EuSmAl2 (Pbcm)

The starting structure is that of SmAl (Pbcm), with the Sm on one of its sites replaced by Eu.

Method
VASP relaxed the atoms and the lattice in PBE+U, with PBE PAW potentials (Al, Sm_3, Eu), a 520 eV cutoff, Gaussian smearing of 0.1 eV, U = 6 eV on Eu f and 4×2×5 k-points along the computed cell's own vectors. The spins are collinear and spin–orbit coupling is left out, so no moment has an orbital part. An atom's moment is the part within a sphere round it, so the atoms' moments needn't add up to the cell's. In a test, a search of spin orders like the one below ended with antiparallel spins for three in four known antiferromagnets, and with parallel ones for seven in eight ferromagnets.

Computing times, on virtual CPUs of a shared Intel Xeon server
Method | k-points | Work | Runs | Total CPU time
PBE+U (VASP) | 4×2×5 | 1 cell of 16 atoms, relaxed | 6 | 21 h
A total includes any relaxation, mostly from another method's geometry, and further runs for band edges, spin states, other properties or references, whose cells and meshes can differ.

The 4f electrons of Sm are frozen in the core, as in Sm³⁺, so no computed moment includes theirs. By Hund's rules the free ion has 0.71 μB, from spin and orbit together, and a crystal's field can lower that. The PBE+U formation energy is against the pure elements, each relaxed by the same method, and has no fitted corrections. In a test on known compounds, such values lay typically 0.05 eV per atom from measured enthalpies, and over 0.18 in one case of ten. It doesn't show whether the crystal is stable against other compounds.

Structure
The crystal is orthorhombic, Pbcm (No. 57), with a = 6.118 Å, b = 11.865 Å, c = 5.759 Å. These and the sites are of the conventional cell, and the computed one has 16 atoms.

Element | Site | Position | Spin moment in PBE+U, without the 4f electrons of Sm (μB)
Al | 4c | 0.5877, 1/4, 0 | 0.00
Al | 4d | 0.1736, 0.5964, 1/4 | 0.00
Sm | 4d | 0.3361, 0.0043, 1/4 | 0.03
Eu | 4d | 0.1060, 0.3323, 1/4 | 6.76

Results
Property | Method and value
Net spin moment of the 16-atom cell, without the 4f electrons of Sm | PBE+U gives 29.40 μB
Formation energy | PBE+U gives −0.293 eV/atom
Volume | PBE+U gives 26.13 Å³ per atom

In PBE+U the state given has parallel spins, and no gap or one of under 0.1 eV. Its spins started with sizes of 7 μB on Eu. The crystal was first relaxed from a start with parallel spins, and two other patterns of signs were then tried at that geometry. The first state is the one given. The nearest other had antiparallel spins that cancel, and lay 4 meV per atom of Eu above it. So small a difference leaves the true order open. The relaxation kept the symmetry of the atoms and their starting spins. Any distortions of under 0.02 Å were then averaged out.